Relaxed structures: CaSbF6

Films of CaSbF6 with (10-10) faces were cut to different thicknesses. Each has the bulk's composition, and bare surfaces. Indices refer to the conventional cell of the ordered crystal (R-3). On the cubic axes of the simpler crystal in which F and Sb aren't told apart, (10-10) is of the type {211}. The in-plane lattice was held at the bulk's, and all atoms relaxed.

CaSbF6 (R-3), relaxed in PBEsol:
{"group": "R-3", "cell": {"a": 6.018, "c": 14.833}, "sites": [["Ca", "3a", 0, 0, 0], ["F", "18f", 0.0162, 0.4744, 0.246], ["Sb", "3b", 0, 0, 0.5]]}

The (10-10) surface of CaSbF6 (R-3), 8.7 Å film, relaxed in PBEsol:
40
Lattice="14.8334 0 0 0 6.0184 0 0 0 21.4214" pbc="T T F"
F 8.647 3.497 5.622
Ca 8.502 4.733 7.139
F 12.893 0.718 7.155
F 6.559 5.558 7.605
Sb 2.173 2.774 7.895
F 3.689 1.41 7.982
F 10.549 5.582 8.016
F 3.516 4.071 8.486
F 11.13 2.107 8.695
Sb 12.053 0.479 8.815
F 0.831 4.02 8.83
F 8.223 3.331 8.877
Ca 5.029 5.917 9.007
F 12.975 4.868 9.078
F 1.725 1.868 9.591
F 13.521 1.437 9.684
F 6.067 1.672 9.936
F 6.108 4.546 10.423
F 11.269 0.192 10.55
Ca 0 3.009 10.711
Sb 7.417 3.009 10.711
F 3.565 5.827 10.871
F 8.725 1.472 10.999
F 8.766 4.346 11.486
F 1.312 4.582 11.737
F 13.108 4.151 11.831
F 1.858 1.15 12.343
Ca 9.804 0.102 12.414
F 6.61 2.687 12.545
F 14.002 1.998 12.591
Sb 2.781 5.54 12.606
F 3.704 3.911 12.726
F 11.317 1.948 12.935
F 4.284 0.437 13.405
F 11.145 4.609 13.44
Sb 12.661 3.244 13.526
F 8.275 0.461 13.816
Ca 6.331 1.286 14.283
F 1.94 5.3 14.267
F 6.187 2.521 15.8
